Relaxed structures: CoPd

The crystal structure of CoPd was changed from P3m1 to CuPt type or CsCl type. The composition was held, and the atoms and the lattice relaxed within each structure's symmetry.

CoPd (Pm-3m), spin-polarized, unstable to distortion according to a learned potential, relaxed in PBE:
{"group": "Pm-3m", "cell": {"a": 3.003}, "sites": [["Co", "1a", 0, 0, 0], ["Pd", "1b", 0.5, 0.5, 0.5]]}
